Crystal record: NaAgO (P-42m)

NaAgO was modelled from InCuO (P-42m; itself made from Cu2O by substitution) by replacing Cu by Ag, then replacing In by Na.

Method
PBE: plane-wave DFT, gave the structure

Computing times, on virtual CPUs of a shared Intel Xeon (Granite Rapids) server
Method | k-points | One run
PBE | 6×6×4 | 1.8 min on 1 CPU
One run is the wall time to compute the 12-atom cell from scratch, at fixed geometry with those k-points, plus any analysis of its bands, orbitals and charges, which differs between methods.

A machine-learned potential finds that this structure, once disturbed, distorts and gains at least 76 meV per atom.

Properties
Property | PBE
Band gap (eV) | 0.69
Formation energy (eV/atom) | −0.615
Volume per atom (Å³) | 19.67
Harmonic-mean electron mass (m_e) | 0.418
Highest TO phonon at Γ (cm⁻¹) | 490

In PBE the gap is direct; the valence edge is mainly O p and Ag d. The machine-learned potential SevenNet-0 has no result, as it relaxes the crystal to another structure.

Stability
At 0 K, PBE finds no imaginary vibration at the zone centre.

Structure
data_NaAgO
_symmetry_space_group_name_H-M 'P-42m'
_symmetry_Int_Tables_number 111
_cell_length_a 4.955
_cell_length_b 4.955
_cell_length_c 9.616
_cell_angle_alpha 90
_cell_angle_beta 90
_cell_angle_gamma 90
loop_
_atom_site_label
_atom_site_fract_x
_atom_site_fract_y
_atom_site_fract_z
O1 0.5 0.5 0.2351
O2 0 0 0
O3 0 0 0.5
Ag1 0.2629 0.7371 0.1083
Na1 0.226 0.226 0.3467